NiPt2Se6 (R-3)

This crystal was built from NiO2 (P-3m1) by replacing O by Se, then replacing 66.7% of the Ni by Pt in an ordered pattern.

How was it computed?
We optimised the atoms and lattice with plane-wave r2SCAN+D3(BJ) in our DFT code, keeping the symmetry. For comparison we relaxed it with the hybrid HSE06+D3(BJ) (our DFT code) and rVV10 (our DFT code).

Computing times, on virtual CPUs of a shared AMD EPYC server
Method | k-points | One run
r2SCAN+D3(BJ) (our DFT code) | 6×6×6 | 69 s on 1 CPU
rVV10 (our DFT code) | 6×6×6 | 46 s on 1 CPU
OFR2 (VASP) | 6×6×6 | not given
r2SCAN+rVV10 (our DFT code) | 6×6×6 | 40 s on 1 CPU
HSE06+D3(BJ) (our DFT code) | 6×6×6 | 81 s on 8 CPUs
PBEsol+DMFT (w2dynamics) | 6×6×6 | not given
One run is the wall time to compute the 9-atom cell from scratch, at fixed geometry with those k-points, plus any analysis of its bands, orbitals and charges, which differs between methods. DMFT's k-points and times are for primitive cells, which can have fewer atoms, and one run covers its bands and all the iterations of its loop.

The properties listed below are for a state with no moment on Ni. HSE06+D3(BJ) (our DFT code): In tests on layered crystals, this functional made a layer's own lattice about 1% too small, and put the layers about 3% too close. HSE06+D3(BJ) tends to make a metal's bands too wide and its moments too large, so a GGA is often nearer to measurement. The density of states is a broadened average over interpolated bands, and can be 20% or more from the value at the Fermi level itself.

Where are the atoms?
data_NiPt2Se6
_symmetry_space_group_name_H-M 'R-3'
_symmetry_Int_Tables_number 148
_cell_length_a 6.366
_cell_length_b 6.366
_cell_length_c 15.221
_cell_angle_alpha 90
_cell_angle_beta 90
_cell_angle_gamma 120
loop_
_atom_site_label
_atom_site_fract_x
_atom_site_fract_y
_atom_site_fract_z
Se1 0.0107 0.3464 0.25
Pt1 0 0 0.1676
Ni1 0 0 0.5

What is known of its stability?
At 0 K, r2SCAN+D3(BJ) finds no imaginary vibration at the zone centre. Its r2SCAN+D3(BJ) energy of mixing from NiSe2 and PtSe2 in the P-3m1 structure is +13 meV/atom.

What does the calculation predict?
Property | Method and value
Formation energy (eV/atom) | r2SCAN+D3(BJ) gives −0.397, HSE06+D3(BJ) gives −0.423, rVV10 gives −0.312
Volume per atom (Å³) | r2SCAN+D3(BJ) gives 19.79, HSE06+D3(BJ) gives 18.38, rVV10 gives 20.84
Bulk modulus (GPa) | rVV10 gives 59
Density of states within 0.4 eV of E_F (states/eV per atom) | r2SCAN+D3(BJ) gives 0.36, HSE06+D3(BJ) gives 0.28, rVV10 gives 0.42
Shear modulus (GPa) | rVV10 gives 29

It has no band gap in r2SCAN+D3(BJ), and the states at the Fermi level are mainly Se p and Ni d. It has none in HSE06+D3(BJ) either. Dynamical mean-field theory (PBEsol+DMFT in w2dynamics; U = 8.5 eV and J = 0.93 eV on Ni d; a static U of 3 eV on Se p) describes the paramagnet at 600 K. Such results depend on U and J, and some true Mott insulators stay metals. The paramagnet is a Fermi liquid. It has a mass enhancement of 1.1 and no large unscreened d moment.